Relaxed structures: SnZnSe2

Sheets with different numbers of (0001) layers were taken from layered SnZnSe2, stacked as in the bulk. Indices refer to the conventional cell of the ordered crystal (R3m). Each sheet stands free in vacuum, and its atoms and in-plane lattice relaxed.

SnZnSe2 (R3m), relaxed in PBE+D3(BJ) (Quantum ESPRESSO):
{"group": "R3m", "cell": {"a": 3.982, "c": 23.449}, "sites": [["Se", "3a", 0, 0, 0.1641], ["Se", "3a", 0, 0, 0.3734], ["Sn", "3a", 0, 0, 0.8935], ["Zn", "3a", 0, 0, 0.0113]]}

SnZnSe2 (R3m), relaxed in LDA (GPAW):
{"group": "R3m", "cell": {"a": 3.912, "c": 22.933}, "sites": [["Se", "3a", 0, 0, 0.6261], ["Se", "3a", 0, 0, 0.8365], ["Sn", "3a", 0, 0, 0.1062], ["Zn", "3a", 0, 0, 0.989]]}

A sheet of SnZnSe2 (R3m), 1 layer, unstable to distortion according to a learned potential, relaxed in PBE+D3(BJ) (Quantum ESPRESSO):
4
Lattice="3.9934 0 0 -1.9967 3.4584 0 0 0 17.9107" pbc="T T F"
Se 0 0 6.478
Sn 0 2.306 7.97
Zn 0 2.306 10.786
Se 0 0 11.385

A sheet of SnZnSe2 (R3m), 1 layer, unstable to distortion according to a learned potential, relaxed in LDA (GPAW):
4
Lattice="3.9166 0 0 -1.9583 3.3919 0 0 0 17.9107" pbc="T T F"
Se 0 0 6.538
Sn 0 2.261 8.014
Zn 0 2.261 10.74
Se 0 0 11.327
